Relaxed structures from a DFT study of interstitial Ti in ZrO2 (Pca21)

They can include metastable forms and reference structures, such as a clean host or a free molecule. Learned potentials proposed many of the starting structures, and made any amorphous part.

A periodic cell (O64TiZr32, charge +4), relaxed in DD-RSH-CAM:
97
Lattice="10.5722 0 0 5.2861 -10.1442 0 5.2861 0 -10.1948" pbc="T T T"
Zr 8.134 -1.199 -10.18
Zr 18.652 -6.36 -10.128
Zr 13.41 -6.286 -10.13
Zr 10.736 -3.842 -10.137
Zr 13.426 -1.2 -10.124
O 20.26 -10.091 -8.887
O 14.741 -10.011 -8.881
O 17.365 -5.278 -8.852
O 9.4 -5.009 -8.887
O 14.686 -4.881 -8.903
O 12.028 -0.164 -8.899
O 6.9 -0.11 -8.935
O 12.055 -5.206 -8.849
O 16.429 -7.769 -8.581
O 6.131 -2.895 -8.563
O 8.725 -2.358 -8.552
O 11.198 -7.885 -8.41
O 13.877 -7.253 -8.398
O 11.32 -2.84 -8.422
O 14.044 -2.243 -8.426
O 8.587 -7.627 -8.309
Zr 13.05 -8.934 -7.565
Zr 15.632 -6.157 -7.609
Zr 10.534 -6.037 -7.585
Zr 7.773 -3.91 -7.636
Zr 13.053 -3.803 -7.607
Zr 10.242 -1.292 -7.553
Ti 9.793 -8.819 -7.501
Zr 5.249 -1.482 -7.549
Zr 17.576 -8.903 -7.428
O 11.153 -9.834 -6.571
O 8.616 -9.96 -6.532
O 9.092 -5.011 -6.352
O 8.609 -0.16 -6.402
O 16.463 -10.083 -6.266
O 6.432 -5.115 -6.312
O 11.76 -5.129 -6.287
O 14.367 -4.884 -6.311
O 6.936 -2.579 -6.162
O 9.85 -7.462 -6.092
O 15.044 -7.358 -5.99
O 12.357 -2.676 -5.965
O 9.663 -2.419 -5.895
O 4.44 -2.241 -5.876
O 12.45 -7.829 -5.804
O 17.581 -7.761 -5.728
Zr 13.43 -6.277 -5.037
Zr 8.098 -6.236 -5.024
Zr 5.422 -3.855 -5.034
Zr 10.767 -3.836 -4.982
Zr 13.335 -1.223 -5.002
Zr 8.041 -1.394 -4.91
Zr 10.773 -8.713 -4.711
Zr 15.878 -8.709 -4.711
O 6.808 -0.046 -3.871
O 9.47 -10.065 -3.837
O 6.839 -5.189 -3.759
O 12.138 -5.195 -3.754
O 9.464 -4.975 -3.778
O 12.115 -0.043 -3.81
O 14.718 -10.117 -3.739
O 14.78 -4.961 -3.742
O 9.034 -7.505 -3.586
O 14.292 -7.521 -3.497
O 6.29 -2.691 -3.517
O 11.5 -2.761 -3.398
O 3.54 -2.322 -3.404
O 8.864 -2.38 -3.312
O 6.261 -7.807 -3.155
O 11.616 -7.772 -3.188
Zr 5.208 -1.234 -2.556
Zr 7.924 -8.957 -2.535
Zr 13.194 -9.005 -2.47
Zr 10.494 -6.22 -2.454
Zr 13.173 -3.884 -2.481
Zr 10.512 -1.261 -2.483
Zr 5.194 -6.227 -2.399
Zr 7.85 -3.894 -2.442
O 9.218 -10.027 -1.272
O 1.32 -0.193 -1.308
O 6.571 -0.199 -1.309
O 14.517 -10.014 -1.193
O 11.83 -5.272 -1.204
O 6.515 -5.197 -1.193
O 3.844 -4.994 -1.205
O 9.18 -4.953 -1.241
O 9.806 -7.369 -0.872
O 4.57 -2.308 -0.9
O 4.556 -7.361 -0.759
O 7.214 -2.816 -0.761
O 12.483 -2.826 -0.847
O 9.85 -2.28 -0.798
O 12.53 -7.98 -0.744
O 7.257 -7.932 -0.749
Zr 5.582 -9.018 -0.114
Zr 10.736 -9.022 -0.06
Zr 10.782 -3.905 -0.017

A periodic cell (O64TiZr32, charge +3, net moment 1 μB), relaxed in DD-RSH-CAM:
97
Lattice="10.5722 0 0 5.2861 -10.1442 0 5.2861 0 -10.1948" pbc="T T T"
Zr 13.402 -6.286 -10.15
Zr 10.753 -3.846 -10.175
Zr 8.127 -1.18 -10.172
Zr 18.675 -6.34 -10.126
Zr 13.424 -1.205 -10.138
O 6.891 -0.062 -8.955
O 20.202 -10.052 -8.891
O 14.731 -9.994 -8.886
O 17.343 -5.26 -8.875
O 12.031 -5.204 -8.885
O 9.379 -4.907 -8.91
O 14.676 -4.894 -8.907
O 12.017 -0.185 -8.903
O 11.252 -7.835 -8.455
O 16.459 -7.831 -8.518
O 6.078 -2.885 -8.503
O 8.678 -2.278 -8.477
O 13.888 -7.257 -8.399
O 11.307 -2.848 -8.416
O 14.003 -2.244 -8.411
O 8.645 -7.431 -8.338
Zr 10.474 -6.041 -7.654
Zr 13.058 -8.924 -7.575
Zr 15.653 -6.192 -7.623
Zr 7.761 -3.888 -7.643
Zr 13.044 -3.843 -7.614
Zr 10.305 -1.25 -7.594
Zr 17.816 -8.917 -7.503
Ti 9.873 -8.797 -7.473
Zr 5.167 -1.455 -7.504
O 8.706 -10.097 -6.487
O 11.246 -9.898 -6.544
O 9.1 -4.975 -6.357
O 16.62 -10.119 -6.314
O 6.455 -5.15 -6.33
O 11.746 -5.172 -6.327
O 14.378 -4.901 -6.331
O 8.762 -0.024 -6.344
O 9.86 -7.457 -6.056
O 6.995 -2.619 -6.078
O 15.066 -7.332 -5.953
O 12.394 -2.754 -5.927
O 9.737 -2.345 -5.873
O 12.466 -7.857 -5.778
O 17.63 -7.808 -5.794
O 4.465 -2.292 -5.832
Zr 8.104 -6.258 -5.062
Zr 13.418 -6.274 -5.05
Zr 5.439 -3.904 -5.033
Zr 10.759 -3.861 -5.021
Zr 8.096 -1.336 -4.952
Zr 13.333 -1.233 -5.022
Zr 15.899 -8.801 -4.851
Zr 10.782 -8.751 -4.706
O 6.81 -0.075 -3.856
O 9.456 -10.063 -3.819
O 6.825 -5.232 -3.789
O 12.099 -5.226 -3.771
O 9.429 -4.958 -3.789
O 14.749 -4.955 -3.761
O 12.092 -0.104 -3.813
O 14.725 -10.082 -3.734
O 8.973 -7.486 -3.556
O 14.187 -7.457 -3.438
O 6.185 -2.786 -3.415
O 11.423 -2.822 -3.356
O 3.474 -2.289 -3.331
O 8.79 -2.326 -3.299
O 6.194 -7.862 -3.238
O 11.538 -7.826 -3.138
Zr 7.88 -8.971 -2.561
Zr 13.193 -8.986 -2.461
Zr 5.18 -6.263 -2.451
Zr 10.469 -6.207 -2.461
Zr 7.825 -3.904 -2.476
Zr 13.134 -3.893 -2.482
Zr 10.499 -1.257 -2.492
Zr 5.191 -1.242 -2.531
O 9.198 -9.997 -1.271
O 9.164 -4.944 -1.25
O 1.301 -0.194 -1.307
O 6.559 -0.193 -1.294
O 14.506 -10.013 -1.202
O 11.814 -5.258 -1.221
O 6.512 -5.208 -1.232
O 3.855 -4.977 -1.229
O 7.246 -7.919 -0.807
O 4.562 -7.353 -0.783
O 9.826 -7.331 -0.821
O 1.925 -2.841 -0.795
O 7.225 -2.83 -0.757
O 4.577 -2.259 -0.828
O 9.857 -2.264 -0.78
O 12.539 -7.979 -0.709
Zr 5.571 -9.007 -0.111
Zr 10.734 -9.004 -0.044
Zr 10.77 -3.901 -0.005

A periodic cell (O64TiZr32, charge +2, net moment 2 μB), relaxed in DD-RSH-CAM:
97
Lattice="10.5722 0 0 5.2861 -10.1442 0 5.2861 0 -10.1948" pbc="T T T"
Zr 10.701 -8.932 -10.161
Zr 18.697 -6.209 -10.187
Zr 10.744 -3.855 -10.182
Zr 13.455 -1.226 -10.179
Zr 16.393 -8.944 -10.133
Zr 8.122 -1.354 -10.141
Ti 13.796 -8.739 -9.948
O 14.964 -10.084 -8.994
O 12.372 -10.022 -9.045
O 20.158 -10.066 -8.876
O 12.038 -5.179 -8.904
O 17.327 -5.183 -8.909
O 9.402 -4.9 -8.91
O 14.681 -4.91 -8.926
O 12.293 -0.059 -8.899
O 8.693 -7.303 -8.463
O 13.91 -7.341 -8.5
O 11.348 -2.796 -8.456
O 6.109 -2.733 -8.513
O 11.289 -7.876 -8.363
O 16.68 -7.86 -8.392
O 8.704 -2.264 -8.415
O 13.985 -2.268 -8.405
Zr 10.392 -6.257 -7.622
Zr 15.694 -6.258 -7.648
Zr 7.771 -3.891 -7.618
Zr 13.036 -3.859 -7.6
Zr 10.451 -1.218 -7.599
Zr 18.426 -8.885 -7.532
Zr 5.095 -1.282 -7.546
Zr 12.974 -8.852 -7.371
O 14.353 -10.022 -6.362
O 6.432 -5.238 -6.366
O 14.386 -4.92 -6.366
O 6.403 -0.107 -6.385
O 11.72 -0.127 -6.374
O 9.072 -10.031 -6.307
O 11.729 -5.222 -6.348
O 9.073 -4.923 -6.345
O 15.001 -7.368 -5.988
O 9.743 -7.347 -5.912
O 7.118 -2.819 -5.912
O 12.42 -2.833 -5.887
O 4.486 -2.272 -5.854
O 9.791 -2.254 -5.873
O 17.709 -7.906 -5.825
O 12.361 -7.861 -5.728
Zr 15.964 -8.948 -5.119
Zr 8.069 -6.262 -5.058
Zr 13.365 -6.214 -5.054
Zr 5.427 -3.902 -5.071
Zr 10.691 -3.89 -5.061
Zr 8.063 -1.225 -5.078
Zr 13.323 -1.229 -5.065
Zr 10.643 -8.948 -5.031
O 11.971 -0.175 -3.853
O 9.325 -9.994 -3.783
O 14.639 -9.98 -3.818
O 6.727 -5.208 -3.814
O 12.007 -5.242 -3.802
O 9.377 -4.947 -3.804
O 14.657 -4.924 -3.817
O 6.703 -0.165 -3.843
O 6.004 -7.912 -3.36
O 11.274 -7.957 -3.26
O 8.668 -7.321 -3.33
O 13.971 -7.3 -3.349
O 6.017 -2.824 -3.329
O 11.303 -2.839 -3.333
O 3.373 -2.236 -3.324
O 8.661 -2.224 -3.344
Zr 7.703 -8.979 -2.652
Zr 13.082 -8.974 -2.594
Zr 13.042 -3.892 -2.563
Zr 7.758 -3.844 -2.561
Zr 5.124 -6.274 -2.527
Zr 10.407 -6.304 -2.504
Zr 5.116 -1.19 -2.534
Zr 10.416 -1.171 -2.537
O 9.007 -9.992 -1.261
O 6.489 -5.193 -1.269
O 11.756 -5.246 -1.256
O 3.84 -4.892 -1.277
O 9.149 -4.859 -1.29
O 6.531 -0.199 -1.282
O 1.124 -0.084 -1.305
O 14.395 -9.961 -1.247
O 12.58 -7.859 -0.847
O 7.182 -7.808 -0.822
O 4.589 -7.257 -0.767
O 7.224 -2.858 -0.766
O 12.47 -2.871 -0.821
O 4.562 -2.228 -0.793
O 9.865 -2.22 -0.793
O 9.804 -7.347 -0.698
Zr 8.07 -6.028 -0.027
Zr 10.756 -3.87 -0.008

A periodic cell (O64TiZr32, charge +1, net moment 1 μB), relaxed in DD-RSH-CAM:
97
Lattice="10.5722 0 0 5.2861 -10.1442 0 5.2861 0 -10.1948" pbc="T T T"
Zr 16.262 -8.964 -10.166
Zr 10.674 -8.926 -10.166
Zr 18.673 -6.227 -10.187
Zr 10.741 -3.866 -10.173
Zr 16.043 -3.861 -10.192
Zr 13.421 -1.214 -10.179
Zr 8.147 -1.285 -10.138
Ti 13.633 -8.735 -9.979
O 12.251 -10.105 -8.982
O 14.85 -10.057 -8.947
O 20.061 -10.027 -8.881
O 12.023 -5.198 -8.892
O 17.321 -5.191 -8.906
O 9.393 -4.909 -8.914
O 14.686 -4.896 -8.906
O 12.178 -0.115 -8.899
O 13.906 -7.338 -8.474
O 6.086 -2.765 -8.465
O 11.289 -7.876 -8.407
O 16.649 -7.878 -8.417
O 8.677 -7.304 -8.45
O 11.344 -2.818 -8.432
O 8.719 -2.27 -8.403
O 13.981 -2.246 -8.399
Zr 18.392 -8.919 -7.586
Zr 10.404 -6.255 -7.634
Zr 15.695 -6.267 -7.647
Zr 7.775 -3.887 -7.623
Zr 13.051 -3.868 -7.614
Zr 5.115 -1.232 -7.582
Zr 10.447 -1.216 -7.607
Zr 13.009 -8.904 -7.398
O 6.44 -5.239 -6.365
O 9.089 -4.919 -6.356
O 14.397 -4.922 -6.359
O 6.416 -0.122 -6.353
O 11.734 -0.144 -6.371
O 9.082 -10.013 -6.33
O 14.379 -10.037 -6.337
O 11.74 -5.222 -6.349
O 15.038 -7.36 -5.963
O 7.163 -7.913 -5.858
O 9.781 -7.323 -5.899
O 7.169 -2.84 -5.881
O 12.461 -2.847 -5.874
O 4.531 -2.251 -5.871
O 9.824 -2.249 -5.855
O 12.388 -7.865 -5.751
Zr 15.983 -8.955 -5.12
Zr 8.077 -6.26 -5.084
Zr 13.377 -6.224 -5.057
Zr 5.445 -3.894 -5.074
Zr 10.718 -3.886 -5.065
Zr 13.356 -1.227 -5.084
Zr 10.668 -8.935 -5.037
Zr 8.081 -1.232 -5.049
O 9.349 -10.002 -3.798
O 14.67 -9.985 -3.805
O 6.753 -5.21 -3.813
O 12.032 -5.231 -3.795
O 9.396 -4.94 -3.813
O 14.69 -4.93 -3.814
O 6.73 -0.152 -3.826
O 11.999 -0.178 -3.849
O 6.013 -7.898 -3.401
O 8.681 -7.317 -3.361
O 11.286 -7.939 -3.27
O 13.971 -7.303 -3.341
O 6.038 -2.815 -3.334
O 11.31 -2.834 -3.323
O 3.389 -2.245 -3.335
O 8.679 -2.22 -3.31
Zr 7.717 -8.955 -2.67
Zr 13.08 -8.96 -2.571
Zr 5.137 -6.273 -2.519
Zr 10.403 -6.285 -2.511
Zr 7.768 -3.858 -2.541
Zr 13.051 -3.877 -2.539
Zr 5.128 -1.19 -2.533
Zr 10.434 -1.172 -2.521
O 9.081 -9.95 -1.264
O 6.465 -5.17 -1.278
O 11.75 -5.246 -1.25
O 3.825 -4.901 -1.272
O 9.161 -4.864 -1.292
O 6.531 -0.204 -1.285
O 1.177 -0.066 -1.285
O 14.405 -9.963 -1.249
O 7.083 -7.758 -0.938
O 12.528 -7.874 -0.828
O 4.539 -7.266 -0.776
O 7.23 -2.854 -0.756
O 12.465 -2.854 -0.813
O 4.58 -2.237 -0.798
O 9.871 -2.198 -0.764
O 9.757 -7.356 -0.726
Zr 8.09 -6.1 -0.009

A periodic cell (O64TiZr32), relaxed in DD-RSH-CAM:
97
Lattice="10.5722 0 0 5.2861 -10.1442 0 5.2861 0 -10.1948" pbc="T T T"
Zr 16.109 -8.992 -10.167
Zr 18.633 -6.249 -10.185
Zr 16.029 -3.863 -10.172
Zr 13.409 -1.196 -10.162
Zr 10.672 -8.885 -10.131
Ti 13.4 -8.83 -10.063
Zr 10.723 -3.866 -10.137
Zr 8.139 -1.32 -10.103
O 14.722 -10.03 -8.877
O 19.995 -10.001 -8.867
O 12.025 -5.193 -8.879
O 17.306 -5.206 -8.89
O 9.386 -4.928 -8.897
O 14.676 -4.903 -8.895
O 12.088 -0.153 -8.881
O 6.867 -0.061 -8.887
O 13.93 -7.369 -8.55
O 8.683 -7.325 -8.452
O 11.345 -7.856 -8.438
O 16.624 -7.891 -8.437
O 6.084 -2.784 -8.442
O 11.342 -2.825 -8.391
O 8.736 -2.301 -8.376
O 13.988 -2.236 -8.388
Zr 18.369 -8.94 -7.611
Zr 10.416 -6.262 -7.623
Zr 15.683 -6.283 -7.647
Zr 7.766 -3.904 -7.602
Zr 13.064 -3.859 -7.595
Zr 5.142 -1.19 -7.602
Zr 10.437 -1.209 -7.587
Zr 13.081 -8.961 -7.437
O 6.43 -5.236 -6.354
O 14.409 -10.056 -6.292
O 9.101 -10 -6.331
O 11.74 -5.212 -6.342
O 9.092 -4.928 -6.348
O 14.392 -4.937 -6.344
O 11.758 -0.157 -6.341
O 6.447 -0.132 -6.317
O 15.042 -7.387 -5.982
O 17.743 -7.9 -5.899
O 9.808 -7.32 -5.908
O 7.203 -2.85 -5.852
O 4.564 -2.242 -5.871
O 12.419 -7.864 -5.8
O 12.496 -2.842 -5.844
O 9.849 -2.252 -5.831
Zr 16.018 -8.959 -5.093
Zr 8.08 -6.264 -5.086
Zr 5.451 -3.885 -5.053
Zr 13.388 -1.203 -5.058
Zr 10.704 -8.928 -5.043
Zr 13.386 -6.248 -5.047
Zr 10.743 -3.881 -5.046
Zr 8.103 -1.235 -5.009
O 9.406 -10.006 -3.793
O 14.716 -9.992 -3.777
O 6.792 -5.196 -3.802
O 12.062 -5.222 -3.789
O 9.419 -4.921 -3.799
O 14.728 -4.949 -3.794
O 12.04 -0.172 -3.785
O 6.773 -0.135 -3.795
O 6.037 -7.869 -3.445
O 8.714 -7.306 -3.408
O 11.314 -7.915 -3.297
O 13.987 -7.319 -3.344
O 6.07 -2.798 -3.33
O 11.325 -2.826 -3.302
O 3.42 -2.262 -3.33
O 8.717 -2.208 -3.269
Zr 7.768 -8.897 -2.584
Zr 13.084 -8.947 -2.528
Zr 5.165 -6.305 -2.478
Zr 10.392 -6.291 -2.514
Zr 13.068 -3.881 -2.527
Zr 7.775 -3.845 -2.525
Zr 5.14 -1.181 -2.51
Zr 10.476 -1.154 -2.487
O 6.431 -5.109 -1.27
O 9.139 -4.875 -1.269
O 6.529 -0.197 -1.261
O 9.148 -10.023 -1.226
O 14.419 -9.979 -1.244
O 11.722 -5.25 -1.237
O 3.794 -4.911 -1.25
O 1.277 -0.001 -1.191
O 6.957 -7.61 -1.03
O 12.435 -7.879 -0.817
O 9.649 -7.407 -0.83
O 4.441 -7.282 -0.798
O 12.451 -2.862 -0.81
O 4.574 -2.268 -0.784
O 7.235 -2.835 -0.731
O 9.887 -2.184 -0.733
Zr 8.049 -6.123 -0.005

A periodic cell (O64TiZr32, charge +1, net moment 3 μB), relaxed in DD-RSH-CAM:
97
Lattice="10.5722 0 0 5.2861 -10.1442 0 5.2861 0 -10.1948" pbc="T T T"
Zr 10.717 -8.936 -10.178
Zr 18.69 -6.215 -10.19
Zr 13.33 -6.095 -10.183
Zr 10.738 -3.858 -10.18
Zr 8.11 -1.343 -10.164
Zr 13.446 -1.218 -10.176
Zr 16.385 -8.939 -10.099
Ti 13.857 -8.699 -9.974
O 12.377 -10.01 -9.082
O 14.955 -10.093 -8.973
O 20.169 -10.065 -8.882
O 12.011 -5.184 -8.885
O 17.318 -5.188 -8.908
O 9.389 -4.894 -8.908
O 14.678 -4.878 -8.909
O 12.292 -0.077 -8.875
O 8.7 -7.301 -8.461
O 11.345 -2.797 -8.455
O 6.099 -2.739 -8.513
O 11.307 -7.856 -8.395
O 16.694 -7.855 -8.369
O 13.962 -7.291 -8.429
O 8.694 -2.259 -8.415
O 13.976 -2.259 -8.399
Zr 10.397 -6.248 -7.631
Zr 15.69 -6.243 -7.639
Zr 7.767 -3.884 -7.622
Zr 13.037 -3.864 -7.605
Zr 10.454 -1.214 -7.598
Zr 18.431 -8.883 -7.529
Zr 5.091 -1.289 -7.545
Zr 12.979 -8.857 -7.426
O 14.358 -10.005 -6.36
O 6.445 -5.225 -6.352
O 14.385 -4.91 -6.356
O 6.406 -0.108 -6.402
O 11.725 -0.127 -6.365
O 9.075 -10.033 -6.316
O 11.73 -5.22 -6.344
O 9.079 -4.917 -6.345
O 9.756 -7.346 -5.922
O 15.052 -7.328 -5.933
O 7.12 -2.807 -5.915
O 12.423 -2.83 -5.888
O 9.794 -2.249 -5.867
O 7.16 -7.913 -5.819
O 4.49 -2.272 -5.85
O 12.381 -7.862 -5.747
Zr 15.968 -8.945 -5.114
Zr 8.076 -6.263 -5.054
Zr 13.371 -6.226 -5.055
Zr 5.432 -3.9 -5.058
Zr 10.696 -3.89 -5.061
Zr 8.067 -1.214 -5.083
Zr 13.323 -1.221 -5.063
Zr 10.658 -8.947 -5.041
O 9.343 -10.001 -3.806
O 14.637 -9.982 -3.815
O 6.74 -5.212 -3.802
O 12.019 -5.236 -3.806
O 9.384 -4.949 -3.803
O 14.672 -4.93 -3.806
O 6.708 -0.165 -3.848
O 11.972 -0.182 -3.845
O 5.99 -7.917 -3.372
O 11.278 -7.953 -3.277
O 8.671 -7.331 -3.342
O 13.961 -7.3 -3.338
O 6.014 -2.829 -3.323
O 11.297 -2.843 -3.334
O 3.368 -2.246 -3.333
O 8.651 -2.232 -3.348
Zr 7.697 -8.982 -2.619
Zr 13.073 -8.97 -2.588
Zr 13.043 -3.897 -2.561
Zr 5.135 -6.284 -2.519
Zr 10.393 -6.31 -2.497
Zr 7.762 -3.853 -2.534
Zr 5.105 -1.186 -2.532
Zr 10.406 -1.179 -2.545
O 8.975 -10.067 -1.309
O 6.461 -5.179 -1.263
O 11.745 -5.243 -1.259
O 3.823 -4.901 -1.275
O 9.132 -4.886 -1.279
O 6.52 -0.196 -1.277
O 1.1 -0.108 -1.309
O 14.386 -9.963 -1.248
O 7.153 -7.803 -0.908
O 12.581 -7.848 -0.855
O 4.585 -7.258 -0.761
O 7.219 -2.85 -0.76
O 12.457 -2.875 -0.824
O 4.555 -2.247 -0.799
O 9.845 -2.231 -0.8
O 9.823 -7.343 -0.724
Zr 10.734 -3.881 -0.012

A periodic cell (O64TiZr32, charge +3, atomic moments summing to 0.9 μB), relaxed in r2SCAN:
97
Lattice="10.5722 0 0 5.2861 -10.1442 0 5.2861 0 -10.1948" pbc="T T T"
Zr 13.4 -6.28 -10.172
Zr 18.681 -6.326 -10.159
Zr 8.126 -1.177 -10.182
Zr 13.422 -1.194 -10.155
O 20.133 -10 -8.888
O 14.688 -9.943 -8.875
O 17.318 -5.282 -8.895
O 12.011 -5.213 -8.919
O 9.344 -4.868 -8.934
O 14.647 -4.86 -8.924
O 11.971 -0.228 -8.887
O 6.831 -0.119 -8.917
O 11.273 -7.835 -8.46
O 16.458 -7.848 -8.516
O 6.048 -2.916 -8.481
O 13.875 -7.215 -8.365
O 11.28 -2.886 -8.386
O 8.657 -2.242 -8.447
O 13.981 -2.198 -8.376
O 8.66 -7.369 -8.309
Zr 15.668 -6.184 -7.659
Zr 10.469 -6.026 -7.696
Zr 7.764 -3.892 -7.673
Zr 13.057 -3.853 -7.652
Zr 13.067 -8.926 -7.585
Zr 10.316 -1.24 -7.606
Zr 17.856 -8.933 -7.522
Ti 9.879 -8.767 -7.463
Zr 5.173 -1.43 -7.515
O 8.754 -10.08 -6.467
O 11.269 -9.883 -6.53
O 11.794 -5.225 -6.351
O 9.148 -4.926 -6.37
O 14.105 -10.123 -6.318
O 6.505 -5.193 -6.343
O 14.427 -4.859 -6.349
O 11.406 -0.047 -6.283
O 7.011 -2.643 -6.067
O 9.875 -7.414 -6.038
O 15.097 -7.305 -5.948
O 12.42 -2.805 -5.909
O 7.086 -7.864 -5.764
O 9.763 -2.312 -5.84
O 4.494 -2.245 -5.79
O 12.489 -7.892 -5.739
Zr 13.417 -6.257 -5.087
Zr 8.103 -6.249 -5.105
Zr 5.444 -3.911 -5.069
Zr 10.759 -3.888 -5.06
Zr 8.094 -1.327 -4.958
Zr 13.308 -1.224 -5.042
Zr 15.887 -8.831 -4.883
Zr 10.767 -8.751 -4.698
O 6.768 -0.113 -3.852
O 9.413 -10.045 -3.829
O 6.777 -5.278 -3.808
O 12.052 -5.272 -3.794
O 9.377 -4.929 -3.808
O 14.704 -4.925 -3.783
O 12.043 -0.146 -3.793
O 14.691 -10.067 -3.736
O 8.954 -7.461 -3.544
O 14.154 -7.427 -3.42
O 6.155 -2.824 -3.39
O 11.385 -2.873 -3.329
O 3.433 -2.254 -3.295
O 8.756 -2.291 -3.258
O 6.154 -7.911 -3.204
O 11.505 -7.867 -3.078
Zr 7.874 -8.985 -2.577
Zr 5.182 -1.229 -2.555
Zr 13.189 -8.997 -2.474
Zr 5.169 -6.254 -2.49
Zr 10.456 -6.198 -2.49
Zr 7.81 -3.924 -2.505
Zr 13.124 -3.911 -2.516
Zr 10.5 -1.25 -2.506
O 9.217 -9.973 -1.277
O 6.544 -5.246 -1.253
O 9.193 -4.915 -1.265
O 1.325 -0.222 -1.291
O 6.589 -0.232 -1.288
O 14.533 -9.989 -1.212
O 11.853 -5.294 -1.24
O 3.892 -4.941 -1.248
O 7.275 -7.956 -0.782
O 4.586 -7.317 -0.752
O 9.847 -7.296 -0.792
O 1.953 -2.875 -0.767
O 4.6 -2.213 -0.792
O 12.574 -8.024 -0.664
O 7.251 -2.868 -0.728
O 9.88 -2.228 -0.741
Zr 5.57 -9.007 -0.113
Zr 10.739 -9.003 -0.058
Zr 5.469 -3.852 -0.016
Zr 10.78 -3.907 -0.029
